Crystal record: ScIn2Al2Sb5 (R3m)

This crystal was derived from ScIn2Ga2N5 (R3m; itself made from InN by substitution) by replacing Ga by Al, then rearranging the Sc and In atoms into a pattern of space group R3m, then replacing N by Sb.

Structure relaxed by r2SCAN in the program VASP. Also run on that structure: the hybrid HSE06 (VASP). Relaxed separately: PBEsol (VASP).

Computing times, on virtual CPUs of a shared AMD EPYC server
Method | k-points | One run
r2SCAN (VASP) | 6×6×6 | 6.8 min on 16 CPUs
PBEsol (VASP) | 6×6×6 | 3.6 min on 16 CPUs
HSE06 (VASP) | 3×3×3 | 46 min on 16 CPUs
One run is the wall time to compute the 20-atom cell from scratch, at fixed geometry with those k-points, plus any analysis of its bands, orbitals and charges, which differs between methods.

Spin-orbit coupling is left out of the properties listed below, though the crystal holds Sb.

data_ScIn2Al2Sb5
_symmetry_space_group_name_H-M 'R3m'
_symmetry_Int_Tables_number 160
_cell_length_a 4.521
_cell_length_b 4.521
_cell_length_c 111.9
_cell_angle_alpha 90
_cell_angle_beta 90
_cell_angle_gamma 120
loop_
_atom_site_label
_atom_site_fract_x
_atom_site_fract_y
_atom_site_fract_z
Sb1 0 0 0.4754
Sb2 0 0 0.9743
Sb3 0 0 0.7775
Sb4 0 0 0.2764
Sb5 0 0 0.0766
Sb6 0 0 0.5755
Sb7 0 0 0.3747
Sb8 0 0 0.8745
Sb9 0 0 0.6725
Sb10 0 0 0.1734
In1 0 0 0.1019
In2 0 0 0.6007
Al1 0 0 0.9983
Al2 0 0 0.4995
Al3 0 0 0.8014
Al4 0 0 0.3003
Sc1 0 0 0.4002
In3 0 0 0.8998
Sc2 0 0 0.6983
In4 0 0 0.1988

Property | Method and value
Band gap (eV) | r2SCAN gives 0.52, HSE06 gives 0.85, PBEsol gives 0.27
Formation energy (eV/atom) | r2SCAN gives −0.304, PBEsol gives −0.128
Volume per atom (Å³) | r2SCAN gives 33.01, PBEsol gives 32.48
Harmonic-mean electron mass (m_e) | r2SCAN gives 6.958
Harmonic-mean hole mass (m_e) | r2SCAN gives 0.19

In r2SCAN the gap is indirect; the valence edge is mainly Sb p; the conduction edge is mainly Sc d.

At 0 K, the machine-learned potential PET-OMAD-S finds no imaginary vibration in a supercell of 80 atoms.